Computed properties of Sr2ZnAl7 (P-4m2)

This crystal was derived from Sr2GaAl7 (P-4m2) by replacing Ga by Zn.

How was it computed?
We optimised the atoms and lattice with plane-wave PBEsol in our DFT code, keeping the symmetry. For comparison we relaxed it with the machine-learned potential SevenNet-0 and r2SCAN (our DFT code).

Computing times, on virtual CPUs of a shared AMD EPYC server
Method | k-points | One run
PBEsol (our DFT code) | 7×7×3 | 17 s on 1 CPU
r2SCAN (our DFT code) | 7×7×3 | 28 s on 1 CPU
mBEEF (VASP) | 7×7×3 | not given
HSE06 (our DFT code) | 7×7×3 | 58 s on 4 CPUs
HSE12 (our DFT code) | 7×7×3 | 46 s on 4 CPUs
SevenNet-0 | n/a | under 1 s on 1 CPU
One run is the wall time to compute the 10-atom cell from scratch, at fixed geometry with those k-points, plus any analysis of its bands, orbitals and charges, which differs between methods.

The resistivity is only the part that phonons cause in a perfect, ordered crystal, by the Boltzmann equation with harmonic phonons and no thermal expansion. In tests, half of 74 compounds measured 1.1 to 2 times r2SCAN's value, or 1.2 to 2.1 times PBEsol's, in part from their defects. A quarter measured more, carbides often several times as much, and a few about a third less than was computed. The mean over directions is the inverse of the mean conductivity, and is near a polycrystal's value.

What does the calculation predict?
Property | PBEsol | SevenNet-0 | r2SCAN
Formation energy (eV/atom) | −0.232 | −0.244 | −0.276
Volume per atom (Å³) | 21.36 | 22.22 | 21.84
Resistivity from phonons at 300 K (mean over directions), in μΩ cm | 18.9 | n/a | 18.8
Bulk modulus (GPa) | 58 | 50 | n/a

It has no band gap in PBEsol, and the states at the Fermi level are mainly Al p. It has none in HSE06 or HSE12 either.

What is known of its stability?
At 0 K, PBEsol finds no imaginary vibration in a supercell of 180 atoms.

Where are the atoms?
The crystal is tetragonal (P-4m2). Its primitive cell in POSCAR format:
Sr2ZnAl7
1.0
4.3635 0 0
0 4.3635 0
0 0 11.2191
Al Zn Sr
7 1 2
Direct
0.5 0.5 0
0.5 0.5 0.5
0 0 0.5
0 0.5 0.6378
0.5 0 0.3622
0 0.5 0.8689
0.5 0 0.1311
0 0 0
0 0.5 0.2471
0.5 0 0.7529